Relaxed structures: WRu2Zn

In WRu2Zn, every Zn atom was replaced by Li, Cu or Ga. Each began in the structure of WRu2Zn, and the atoms and the lattice relaxed within its symmetry.

WRu2Zn (Fm-3m), relaxed in LDA (Quantum ESPRESSO):
{"group": "Fm-3m", "cell": {"a": 6.012}, "sites": [["Ru", "8c", 0.25, 0.25, 0.25], ["W", "4a", 0, 0, 0], ["Zn", "4b", 0, 0, 0.5]]}

WRu2Zn (Fm-3m), relaxed in r2SCAN-L (VASP):
{"group": "Fm-3m", "cell": {"a": 6.112}, "sites": [["Ru", "8c", 0.25, 0.25, 0.25], ["W", "4a", 0, 0, 0], ["Zn", "4b", 0, 0, 0.5]]}

WRu2Zn (Fm-3m), relaxed in revTPSS (VASP):
{"group": "Fm-3m", "cell": {"a": 6.067}, "sites": [["Ru", "8c", 0.25, 0.25, 0.25], ["W", "4a", 0, 0, 0], ["Zn", "4b", 0, 0, 0.5]]}

WRu2Li (Fm-3m), relaxed in r2SCAN (our DFT code):
{"group": "Fm-3m", "cell": {"a": 6.002}, "sites": [["Li", "4b", 0, 0, 0.5], ["Ru", "8c", 0.25, 0.25, 0.25], ["W", "4a", 0, 0, 0]]}

WRu2Li (Fm-3m), relaxed in LDA (Quantum ESPRESSO):
{"group": "Fm-3m", "cell": {"a": 5.931}, "sites": [["Li", "4b", 0, 0, 0.5], ["Ru", "8c", 0.25, 0.25, 0.25], ["W", "4a", 0, 0, 0]]}

WRu2Li (Fm-3m), relaxed in r2SCAN-L (VASP):
{"group": "Fm-3m", "cell": {"a": 6.035}, "sites": [["Li", "4b", 0, 0, 0.5], ["Ru", "8c", 0.25, 0.25, 0.25], ["W", "4a", 0, 0, 0]]}

WRu2Li (Fm-3m), relaxed in revTPSS (VASP):
{"group": "Fm-3m", "cell": {"a": 5.993}, "sites": [["Li", "4b", 0, 0, 0.5], ["Ru", "8c", 0.25, 0.25, 0.25], ["W", "4a", 0, 0, 0]]}

WRu2Cu (Fm-3m), unstable to distortion according to a learned potential, relaxed in LDA (Quantum ESPRESSO):
{"group": "Fm-3m", "cell": {"a": 5.97}, "sites": [["Cu", "4b", 0, 0, 0.5], ["Ru", "8c", 0.25, 0.25, 0.25], ["W", "4a", 0, 0, 0]]}

WRu2Cu (Fm-3m), unstable to distortion according to a learned potential, relaxed in r2SCAN-L (VASP):
{"group": "Fm-3m", "cell": {"a": 6.072}, "sites": [["Cu", "4b", 0, 0, 0.5], ["Ru", "8c", 0.25, 0.25, 0.25], ["W", "4a", 0, 0, 0]]}

WRu2Cu (Fm-3m), unstable to distortion according to a learned potential, relaxed in revTPSS (VASP):
{"group": "Fm-3m", "cell": {"a": 6.03}, "sites": [["Cu", "4b", 0, 0, 0.5], ["Ru", "8c", 0.25, 0.25, 0.25], ["W", "4a", 0, 0, 0]]}

WRu2Ga (Fm-3m), unstable to distortion according to a learned potential, relaxed in PBEsol (our DFT code):
{"group": "Fm-3m", "cell": {"a": 6.079}, "sites": [["Ga", "4b", 0, 0, 0.5], ["Ru", "8c", 0.25, 0.25, 0.25], ["W", "4a", 0, 0, 0]]}

WRu2Ga (Fm-3m), unstable to distortion according to a learned potential, relaxed in LDA (Quantum ESPRESSO):
{"group": "Fm-3m", "cell": {"a": 6.04}, "sites": [["Ga", "4b", 0, 0, 0.5], ["Ru", "8c", 0.25, 0.25, 0.25], ["W", "4a", 0, 0, 0]]}

WRu2Ga (Fm-3m), unstable to distortion according to a learned potential, relaxed in r2SCAN-L (VASP):
{"group": "Fm-3m", "cell": {"a": 6.132}, "sites": [["Ga", "4b", 0, 0, 0.5], ["Ru", "8c", 0.25, 0.25, 0.25], ["W", "4a", 0, 0, 0]]}

WRu2Ga (Fm-3m), unstable to distortion according to a learned potential, relaxed in revTPSS (VASP):
{"group": "Fm-3m", "cell": {"a": 6.092}, "sites": [["Ga", "4b", 0, 0, 0.5], ["Ru", "8c", 0.25, 0.25, 0.25], ["W", "4a", 0, 0, 0]]}

WRu2Li (Fm-3m), held on the lattice of WRu2Zn, relaxed in r2SCAN (our DFT code):
{"group": "Fm-3m", "cell": {"a": 6.077}, "sites": [["Li", "4b", 0, 0, 0.5], ["Ru", "8c", 0.25, 0.25, 0.25], ["W", "4a", 0, 0, 0]]}

WRu2Li (Fm-3m), held on the lattice of WRu2Zn, relaxed in PBEsol (our DFT code):
{"group": "Fm-3m", "cell": {"a": 6.053}, "sites": [["Li", "4b", 0, 0, 0.5], ["Ru", "8c", 0.25, 0.25, 0.25], ["W", "4a", 0, 0, 0]]}

WRu2Li (Fm-3m), held on the lattice of WRu2Zn, relaxed in LDA (Quantum ESPRESSO):
{"group": "Fm-3m", "cell": {"a": 6.012}, "sites": [["Li", "4b", 0, 0, 0.5], ["Ru", "8c", 0.25, 0.25, 0.25], ["W", "4a", 0, 0, 0]]}

WRu2Li (Fm-3m), held on the lattice of WRu2Zn, relaxed in r2SCAN-L (VASP):
{"group": "Fm-3m", "cell": {"a": 6.112}, "sites": [["Li", "4b", 0, 0, 0.5], ["Ru", "8c", 0.25, 0.25, 0.25], ["W", "4a", 0, 0, 0]]}

WRu2Li (Fm-3m), held on the lattice of WRu2Zn, relaxed in revTPSS (VASP):
{"group": "Fm-3m", "cell": {"a": 6.067}, "sites": [["Li", "4b", 0, 0, 0.5], ["Ru", "8c", 0.25, 0.25, 0.25], ["W", "4a", 0, 0, 0]]}
